Relaxed structures: Zr3N4

The amount of Rh in Zr3N4 was varied, by putting it in place of one Zr atom in cells of 28 and 14 atoms. In each cell the atoms and the lattice relaxed.

Rh substituting for Zr in Zr3N4 (I-43d), 8.33% Rh, relaxed in r2SCAN:
28
Lattice="0 0 -6.7612 0.0646 6.7602 0 6.8275 0.065 0" pbc="T T T"
Zr 5.131 4.116 -6.755
Zr 1.789 6.082 -6.755
N 3.048 3.796 -6.281
N 3.872 6.402 -6.281
N 1.298 1.321 -5.584
N 5.557 2.116 -5.584
Rh 3.428 1.719 -5.396
Zr 1.004 3.417 -5.133
Zr 5.916 6.781 -5.133
N 5.585 4.645 -4.662
N 1.335 5.553 -4.662
Zr 3.46 5.099 -4.183
N 3.87 0.444 -3.811
N 2.985 2.994 -3.811
Zr 1.645 0.797 -3.452
Zr 5.21 2.641 -3.452
N 6.397 0.477 -3.019
N 0.458 2.961 -3.019
Zr 6.874 5.131 -2.503
N 4.727 4.726 -2.108
N 2.193 5.472 -2.108
Zr 4.225 0.13 -1.6
Zr 2.63 3.308 -1.6
N 2.089 1.219 -1.403
N 4.766 2.219 -1.403
Zr 6.841 1.751 -0.933
N 0.487 3.789 -0.463
N 6.433 6.409 -0.463

Rh substituting for Zr in Zr3N4 (I-43d), 8.33% Rh, relaxed in PBEsol:
28
Lattice="0 0 -6.7257 0.0288 6.6668 0 6.7326 0.0288 0" pbc="T T T"
Zr 5.06 4.077 -6.722
Zr 1.711 5.945 -6.722
N 2.973 3.758 -6.218
N 3.798 6.264 -6.218
N 1.236 1.272 -5.59
N 5.506 2.083 -5.59
Rh 3.371 1.677 -5.417
Zr 0.933 3.347 -5.093
Zr 5.839 6.674 -5.093
N 5.516 4.531 -4.602
N 1.256 5.491 -4.602
Zr 3.386 5.011 -4.161
N 3.872 0.464 -3.82
N 2.871 2.891 -3.82
Zr 1.643 0.805 -3.428
Zr 5.1 2.55 -3.428
N 6.287 0.47 -2.962
N 0.456 2.885 -2.962
Zr 6.752 5.025 -2.509
N 4.595 4.596 -2.134
N 2.177 5.426 -2.134
Zr 4.149 0.092 -1.588
Zr 2.594 3.263 -1.588
N 2.08 1.165 -1.362
N 4.663 2.19 -1.362
Zr 6.738 1.692 -0.928
N 0.504 3.786 -0.486
N 6.267 6.236 -0.486

Rh substituting for Zr in Zr3N4 (I-43d), 16.7% Rh, spin-polarized, relaxed in r2SCAN:
14
Lattice="-3.6441 3.4141 3.3848 3.6441 -3.4141 3.3848 3.4329 3.1973 -3.3848" pbc="T T T"
Zr 2.537 3.236 -1.611
N 0.442 3.735 -0.411
N 3.796 -0.318 0.44
N 3.146 3.423 0.44
N 1.247 1.25 1.268
Rh 3.471 1.552 1.332
N -1.383 2.072 1.268
Zr 0.76 3.283 1.774
N 1.534 -1.287 1.969
N -1.669 4.609 1.969
Zr 3.576 -1.753 2.361
N 2.856 2.784 2.973
Zr 1.8 0.544 3.356
Zr -1.936 2.778 3.356

Rh substituting for Zr in Zr3N4 (I-43d), 16.7% Rh, spin-polarized, relaxed in PBEsol:
14
Lattice="-3.4153 3.2926 3.3813 3.4153 -3.2926 3.3813 3.3839 3.2612 -3.3813" pbc="T T T"
Zr 2.539 3.207 -1.619
N 0.538 3.738 -0.447
N 3.75 -0.345 0.494
N 3.005 3.605 0.494
N 1.22 1.297 1.178
Rh 3.378 1.63 1.321
Zr 0.801 3.347 1.762
N 1.325 -1.126 2.01
N -1.369 4.418 2.01
Zr 3.393 -1.647 2.464
N 2.801 2.815 2.934
Zr 1.669 0.678 3.344
Zr -1.713 2.614 3.344
N 2.152 -1.297 4.559
